Relaxed structures: Sc3Ga2Al2N7

In Sc3Ga2Al2N7, every Sc atom was replaced by Y or Lu. Each began in the structure of Sc3Ga2Al2N7, and the atoms and the lattice relaxed within its symmetry.

Y3Ga2Al2N7 (R3m), unstable to distortion according to a learned potential, relaxed in PBEsol:
{"group": "R3m", "cell": {"a": 3.179, "c": 53.705}, "sites": [["Al", "3a", 0, 0, 0.1383], ["Al", "3a", 0, 0, 0.2878], ["Ga", "3a", 0, 0, 0.4281], ["Ga", "3a", 0, 0, 0.7168], ["N", "3a", 0, 0, 0.0727], ["N", "3a", 0, 0, 0.2132], ["N", "3a", 0, 0, 0.3621], ["N", "3a", 0, 0, 0.4924], ["N", "3a", 0, 0, 0.6421], ["N", "3a", 0, 0, 0.7843], ["N", "3a", 0, 0, 0.934], ["Y", "3a", 0, 0, 0.0021], ["Y", "3a", 0, 0, 0.5736], ["Y", "3a", 0, 0, 0.8525]]}

Y3Ga2Al2N7 (R3m), unstable to distortion according to a learned potential, relaxed in r2SCAN:
{"group": "R3m", "cell": {"a": 3.186, "c": 53.988}, "sites": [["Al", "3a", 0, 0, 0.1381], ["Al", "3a", 0, 0, 0.2879], ["Ga", "3a", 0, 0, 0.4281], ["Ga", "3a", 0, 0, 0.717], ["N", "3a", 0, 0, 0.0728], ["N", "3a", 0, 0, 0.2131], ["N", "3a", 0, 0, 0.3624], ["N", "3a", 0, 0, 0.4922], ["N", "3a", 0, 0, 0.6421], ["N", "3a", 0, 0, 0.7842], ["N", "3a", 0, 0, 0.9341], ["Y", "3a", 0, 0, 0.0023], ["Y", "3a", 0, 0, 0.5736], ["Y", "3a", 0, 0, 0.8523]]}

Lu3Ga2Al2N7 (R3m), unstable to distortion according to a learned potential, relaxed in PBEsol:
{"group": "R3m", "cell": {"a": 3.127, "c": 52.973}, "sites": [["Al", "3a", 0, 0, 0.7128], ["Al", "3a", 0, 0, 0.8606], ["Ga", "3a", 0, 0, 0.2838], ["Ga", "3a", 0, 0, 0.5716], ["Lu", "3a", 0, 0, 0.1465], ["Lu", "3a", 0, 0, 0.4269], ["Lu", "3a", 0, 0, 0.9985], ["N", "3a", 0, 0, 0.0671], ["N", "3a", 0, 0, 0.215], ["N", "3a", 0, 0, 0.3582], ["N", "3a", 0, 0, 0.5061], ["N", "3a", 0, 0, 0.639], ["N", "3a", 0, 0, 0.7866], ["N", "3a", 0, 0, 0.9275]]}

Lu3Ga2Al2N7 (R3m), unstable to distortion according to a learned potential, relaxed in r2SCAN:
{"group": "R3m", "cell": {"a": 3.133, "c": 53.187}, "sites": [["Al", "3a", 0, 0, 0.7127], ["Al", "3a", 0, 0, 0.8608], ["Ga", "3a", 0, 0, 0.2836], ["Ga", "3a", 0, 0, 0.5716], ["Lu", "3a", 0, 0, 0.1466], ["Lu", "3a", 0, 0, 0.4269], ["Lu", "3a", 0, 0, 0.9984], ["N", "3a", 0, 0, 0.0669], ["N", "3a", 0, 0, 0.2152], ["N", "3a", 0, 0, 0.3581], ["N", "3a", 0, 0, 0.5063], ["N", "3a", 0, 0, 0.6388], ["N", "3a", 0, 0, 0.7866], ["N", "3a", 0, 0, 0.9274]]}

Y3Ga2Al2N7 (R3m), held on the lattice of Sc3Ga2Al2N7, relaxed in HSE06:
{"group": "R3m", "cell": {"a": 3.039, "c": 51.735}, "sites": [["Al", "3a", 0, 0, 0.7119], ["Al", "3a", 0, 0, 0.8624], ["Ga", "3a", 0, 0, 0.2825], ["Ga", "3a", 0, 0, 0.5719], ["N", "3a", 0, 0, 0.0655], ["N", "3a", 0, 0, 0.2162], ["N", "3a", 0, 0, 0.358], ["N", "3a", 0, 0, 0.5087], ["N", "3a", 0, 0, 0.637], ["N", "3a", 0, 0, 0.7871], ["N", "3a", 0, 0, 0.927], ["Y", "3a", 0, 0, 0.1481], ["Y", "3a", 0, 0, 0.4262], ["Y", "3a", 0, 0, 0.9975]]}

Y3Ga2Al2N7 (R3m), held on the lattice of Sc3Ga2Al2N7, relaxed in PBEsol:
{"group": "R3m", "cell": {"a": 3.039, "c": 51.689}, "sites": [["Al", "3a", 0, 0, 0.1378], ["Al", "3a", 0, 0, 0.2881], ["Ga", "3a", 0, 0, 0.4281], ["Ga", "3a", 0, 0, 0.7173], ["N", "3a", 0, 0, 0.0729], ["N", "3a", 0, 0, 0.213], ["N", "3a", 0, 0, 0.3629], ["N", "3a", 0, 0, 0.4914], ["N", "3a", 0, 0, 0.6419], ["N", "3a", 0, 0, 0.7839], ["N", "3a", 0, 0, 0.9346], ["Y", "3a", 0, 0, 0.0025], ["Y", "3a", 0, 0, 0.5738], ["Y", "3a", 0, 0, 0.852]]}

Y3Ga2Al2N7 (R3m), held on the lattice of Sc3Ga2Al2N7, relaxed in r2SCAN:
{"group": "R3m", "cell": {"a": 3.045, "c": 51.876}, "sites": [["Al", "3a", 0, 0, 0.1376], ["Al", "3a", 0, 0, 0.2881], ["Ga", "3a", 0, 0, 0.4281], ["Ga", "3a", 0, 0, 0.7175], ["N", "3a", 0, 0, 0.073], ["N", "3a", 0, 0, 0.2129], ["N", "3a", 0, 0, 0.3631], ["N", "3a", 0, 0, 0.4912], ["N", "3a", 0, 0, 0.6419], ["N", "3a", 0, 0, 0.7838], ["N", "3a", 0, 0, 0.9347], ["Y", "3a", 0, 0, 0.0026], ["Y", "3a", 0, 0, 0.5738], ["Y", "3a", 0, 0, 0.8518]]}
